Relaxed structures: ZrTeSe4

Biaxial strain was applied to ZrTeSe4 in the (100) plane. Positive strain is tensile. Indices refer to the conventional cell of the ordered crystal (C2/m). The atoms and the rest of the lattice relaxed, so that the only stress is the imposed one.

ZrTeSe4 (C2/m), relaxed in HSE06+D3 (VASP):
{"group": "C2/m", "cell": {"a": 14.191, "b": 3.838, "c": 6.78, "beta": 118.25}, "sites": [["Se", "4i", 0.123, 0.5, 0.285], ["Se", "4i", 0.1269, 0, 0.8035], ["Te", "2d", 0, 0.5, 0.5], ["Zr", "2a", 0, 0, 0]]}

ZrTeSe4 (C2/m), relaxed in r2SCAN+rVV10 (VASP):
{"group": "C2/m", "cell": {"a": 14.01, "b": 3.86, "c": 6.825, "beta": 118.75}, "sites": [["Se", "4i", 0.1258, 0.5, 0.2866], ["Se", "4i", 0.1308, 0, 0.8081], ["Te", "2d", 0, 0.5, 0.5], ["Zr", "2a", 0, 0, 0]]}

ZrTeSe4 (C2/m), relaxed in LDA (SIESTA):
{"group": "C2/m", "cell": {"a": 13.554, "b": 3.827, "c": 6.794, "beta": 119.64}, "sites": [["Se", "4i", 0.1318, 0.5, 0.2892], ["Se", "4i", 0.1391, 0, 0.8206], ["Te", "2d", 0, 0.5, 0.5], ["Zr", "2a", 0, 0, 0]]}

ZrTeSe4 (C2/m), -3% biaxial strain in the (100) plane, relaxed in HSE06+D3 (VASP):
{"group": "C2/m", "cell": {"a": 14.3, "b": 3.723, "c": 6.577, "beta": 117.24}, "sites": [["Se", "4i", 0.1251, 0.5, 0.2874], ["Se", "4i", 0.129, 0, 0.8062], ["Te", "2d", 0, 0.5, 0.5], ["Zr", "2a", 0, 0, 0]]}

ZrTeSe4 (C2/m), -3% biaxial strain in the (100) plane, relaxed in rev-vdW-DF2 (VASP):
{"group": "C2/m", "cell": {"a": 13.99, "b": 3.74, "c": 6.633, "beta": 117.93}, "sites": [["Se", "4i", 0.1308, 0.5, 0.2899], ["Se", "4i", 0.1366, 0, 0.8159], ["Te", "2d", 0, 0.5, 0.5], ["Zr", "2a", 0, 0, 0]]}

ZrTeSe4 (C2/m), -3% biaxial strain in the (100) plane, relaxed in r2SCAN+D3(BJ) (VASP):
{"group": "C2/m", "cell": {"a": 14.091, "b": 3.738, "c": 6.61, "beta": 117.66}, "sites": [["Se", "4i", 0.1278, 0.5, 0.2888], ["Se", "4i", 0.1327, 0, 0.81], ["Te", "2d", 0, 0.5, 0.5], ["Zr", "2a", 0, 0, 0]]}

ZrTeSe4 (C2/m), -3% biaxial strain in the (100) plane, relaxed in LDA (SIESTA):
{"group": "C2/m", "cell": {"a": 13.716, "b": 3.712, "c": 6.59, "beta": 118.44}, "sites": [["Se", "4i", 0.1332, 0.5, 0.2911], ["Se", "4i", 0.1404, 0, 0.8222], ["Te", "2d", 0, 0.5, 0.5], ["Zr", "2a", 0, 0, 0]]}

ZrTeSe4 (C2/m), -1.5% biaxial strain in the (100) plane, relaxed in HSE06+D3 (VASP):
{"group": "C2/m", "cell": {"a": 14.244, "b": 3.78, "c": 6.679, "beta": 117.72}, "sites": [["Se", "4i", 0.124, 0.5, 0.2862], ["Se", "4i", 0.1279, 0, 0.8047], ["Te", "2d", 0, 0.5, 0.5], ["Zr", "2a", 0, 0, 0]]}

ZrTeSe4 (C2/m), -1.5% biaxial strain in the (100) plane, relaxed in rev-vdW-DF2 (VASP):
{"group": "C2/m", "cell": {"a": 13.925, "b": 3.798, "c": 6.735, "beta": 118.52}, "sites": [["Se", "4i", 0.1299, 0.5, 0.2891], ["Se", "4i", 0.1358, 0, 0.8151], ["Te", "2d", 0, 0.5, 0.5], ["Zr", "2a", 0, 0, 0]]}

ZrTeSe4 (C2/m), -1.5% biaxial strain in the (100) plane, relaxed in r2SCAN+D3(BJ) (VASP):
{"group": "C2/m", "cell": {"a": 14.028, "b": 3.796, "c": 6.712, "beta": 118.22}, "sites": [["Se", "4i", 0.1269, 0.5, 0.2879], ["Se", "4i", 0.1318, 0, 0.809], ["Te", "2d", 0, 0.5, 0.5], ["Zr", "2a", 0, 0, 0]]}

ZrTeSe4 (C2/m), -1.5% biaxial strain in the (100) plane, relaxed in LDA (SIESTA):
{"group": "C2/m", "cell": {"a": 13.633, "b": 3.77, "c": 6.692, "beta": 119.01}, "sites": [["Se", "4i", 0.1325, 0.5, 0.29], ["Se", "4i", 0.1396, 0, 0.8211], ["Te", "2d", 0, 0.5, 0.5], ["Zr", "2a", 0, 0, 0]]}

ZrTeSe4 (C2/m), +1.5% biaxial strain in the (100) plane, relaxed in HSE06+D3 (VASP):
{"group": "C2/m", "cell": {"a": 14.13, "b": 3.895, "c": 6.882, "beta": 118.79}, "sites": [["Se", "4i", 0.1221, 0.5, 0.2838], ["Se", "4i", 0.1259, 0, 0.8023], ["Te", "2d", 0, 0.5, 0.5], ["Zr", "2a", 0, 0, 0]]}

ZrTeSe4 (C2/m), +1.5% biaxial strain in the (100) plane, relaxed in rev-vdW-DF2 (VASP):
{"group": "C2/m", "cell": {"a": 13.771, "b": 3.914, "c": 6.941, "beta": 119.8}, "sites": [["Se", "4i", 0.1285, 0.5, 0.2875], ["Se", "4i", 0.1345, 0, 0.814], ["Te", "2d", 0, 0.5, 0.5], ["Zr", "2a", 0, 0, 0]]}

ZrTeSe4 (C2/m), +1.5% biaxial strain in the (100) plane, relaxed in r2SCAN+D3(BJ) (VASP):
{"group": "C2/m", "cell": {"a": 13.889, "b": 3.911, "c": 6.917, "beta": 119.42}, "sites": [["Se", "4i", 0.1254, 0.5, 0.286], ["Se", "4i", 0.1303, 0, 0.8075], ["Te", "2d", 0, 0.5, 0.5], ["Zr", "2a", 0, 0, 0]]}

ZrTeSe4 (C2/m), +1.5% biaxial strain in the (100) plane, relaxed in LDA (SIESTA):
{"group": "C2/m", "cell": {"a": 13.479, "b": 3.884, "c": 6.896, "beta": 120.35}, "sites": [["Se", "4i", 0.1311, 0.5, 0.2885], ["Se", "4i", 0.1386, 0, 0.8204], ["Te", "2d", 0, 0.5, 0.5], ["Zr", "2a", 0, 0, 0]]}

ZrTeSe4 (C2/m), +3% biaxial strain in the (100) plane, relaxed in HSE06+D3 (VASP):
{"group": "C2/m", "cell": {"a": 14.064, "b": 3.953, "c": 6.984, "beta": 119.38}, "sites": [["Se", "4i", 0.1212, 0.5, 0.2827], ["Se", "4i", 0.125, 0, 0.8014], ["Te", "2d", 0, 0.5, 0.5], ["Zr", "2a", 0, 0, 0]]}

ZrTeSe4 (C2/m), +3% biaxial strain in the (100) plane, relaxed in rev-vdW-DF2 (VASP):
{"group": "C2/m", "cell": {"a": 13.683, "b": 3.971, "c": 7.043, "beta": 120.51}, "sites": [["Se", "4i", 0.1279, 0.5, 0.2867], ["Se", "4i", 0.1342, 0, 0.8139], ["Te", "2d", 0, 0.5, 0.5], ["Zr", "2a", 0, 0, 0]]}

ZrTeSe4 (C2/m), +3% biaxial strain in the (100) plane, relaxed in r2SCAN+D3(BJ) (VASP):
{"group": "C2/m", "cell": {"a": 13.81, "b": 3.969, "c": 7.019, "beta": 120.07}, "sites": [["Se", "4i", 0.1246, 0.5, 0.285], ["Se", "4i", 0.1297, 0, 0.807], ["Te", "2d", 0, 0.5, 0.5], ["Zr", "2a", 0, 0, 0]]}

ZrTeSe4 (C2/m), +3% biaxial strain in the (100) plane, relaxed in r2SCAN+rVV10 (VASP):
{"group": "C2/m", "cell": {"a": 13.848, "b": 3.975, "c": 7.03, "beta": 120.03}, "sites": [["Se", "4i", 0.1245, 0.5, 0.2847], ["Se", "4i", 0.1296, 0, 0.807], ["Te", "2d", 0, 0.5, 0.5], ["Zr", "2a", 0, 0, 0]]}

ZrTeSe4 (C2/m), +3% biaxial strain in the (100) plane, relaxed in LDA (SIESTA):
{"group": "C2/m", "cell": {"a": 13.384, "b": 3.942, "c": 6.998, "beta": 121.06}, "sites": [["Se", "4i", 0.1305, 0.5, 0.2877], ["Se", "4i", 0.1383, 0, 0.8204], ["Te", "2d", 0, 0.5, 0.5], ["Zr", "2a", 0, 0, 0]]}

ZrTeSe4 (C2/m), +3% biaxial strain in the (100) plane, other dimensions held, relaxed in HSE06+D3 (VASP):
{"group": "C2/m", "cell": {"a": 14.285, "b": 3.953, "c": 6.984, "beta": 118.94}, "sites": [["Se", "4i", 0.119, 0.5, 0.2808], ["Se", "4i", 0.1227, 0, 0.7994], ["Te", "2d", 0, 0.5, 0.5], ["Zr", "2a", 0, 0, 0]]}

ZrTeSe4 (C2/m), +3% biaxial strain in the (100) plane, other dimensions held, relaxed in rev-vdW-DF2 (VASP):
{"group": "C2/m", "cell": {"a": 13.951, "b": 3.971, "c": 7.043, "beta": 119.87}, "sites": [["Se", "4i", 0.1252, 0.5, 0.2841], ["Se", "4i", 0.1309, 0, 0.8106], ["Te", "2d", 0, 0.5, 0.5], ["Zr", "2a", 0, 0, 0]]}

ZrTeSe4 (C2/m), +3% biaxial strain in the (100) plane, other dimensions held, relaxed in r2SCAN+D3(BJ) (VASP):
{"group": "C2/m", "cell": {"a": 14.059, "b": 3.969, "c": 7.019, "beta": 119.52}, "sites": [["Se", "4i", 0.1222, 0.5, 0.2827], ["Se", "4i", 0.127, 0, 0.8045], ["Te", "2d", 0, 0.5, 0.5], ["Zr", "2a", 0, 0, 0]]}

ZrTeSe4 (C2/m), +3% biaxial strain in the (100) plane, other dimensions held, relaxed in LDA (SIESTA):
{"group": "C2/m", "cell": {"a": 13.663, "b": 3.942, "c": 6.998, "beta": 120.39}, "sites": [["Se", "4i", 0.1276, 0.5, 0.2849], ["Se", "4i", 0.1347, 0, 0.8168], ["Te", "2d", 0, 0.5, 0.5], ["Zr", "2a", 0, 0, 0]]}
